Tetragonal MgHf4In5 from first principles

The starting structure is a calculated one from the Alexandria database (agm006121659).

Method
r2SCAN: meta-GGA DFT (our DFT code), gave the structure
HSE06: hybrid DFT (our DFT code), at the r2SCAN geometry
PBEsol: plane-wave DFT (our DFT code), relaxed for itself
PET-OMAD-S: machine-learned potential, relaxed for itself

Computing times, on virtual CPUs of a shared AMD EPYC server
Method | k-points | One run
r2SCAN (our DFT code) | 10×10×2 | 78 s on 1 CPU
r2SCAN (VASP) | 10×10×2 | not given
PBEsol (our DFT code) | 10×10×2 | 53 s on 1 CPU
r2SCAN+D3(BJ) (our DFT code) | 10×10×2 | 49 s on 1 CPU
HSE06 (our DFT code) | 10×10×2 | 50 s on 8 CPUs
HISS (our DFT code) | 10×10×2 | 58 s on 8 CPUs
PET-OMAD-S | n/a | under 1 s on 1 CPU
One run is the wall time to compute the 10-atom cell from scratch, at fixed geometry with those k-points, plus any analysis of its bands, orbitals and charges, which differs between methods.

HSE06 tends to make a metal's bands too wide and its moments too large, so a GGA is often nearer to measurement. The density of states is a broadened average over interpolated bands, and can be 20% or more from the value at the Fermi level itself.

Properties
Method | Formation energy (eV/atom) | Volume per atom (Å³) | Density of states at E_F (states/eV per atom) | Highest phonon at Γ (cm⁻¹)
r2SCAN | −0.220 | 21.53 | 0.47 | n/a
HSE06 | n/a | n/a | 0.40 | n/a
PBEsol | −0.192 | 21.04 | 0.54 | 204
PET-OMAD-S | −0.193 | 21.05 | n/a | 219

It has no band gap in r2SCAN, and the states at the Fermi level are mainly Hf d. It has none in HSE06 or HISS either.

Stability
At 0 K, PBEsol finds it unstable against strain.

Structure
Tetragonal, P4/mmm (No. 123), with a = 3.108 Å, c = 22.284 Å
Mg 1a (0, 0, 0)
In 1d (1/2, 1/2, 1/2), 2h (1/2, 1/2, 0.1017), 2h (1/2, 1/2, 0.3009)
Hf 2g (0, 0, 0.2021), 2g (0, 0, 0.3992)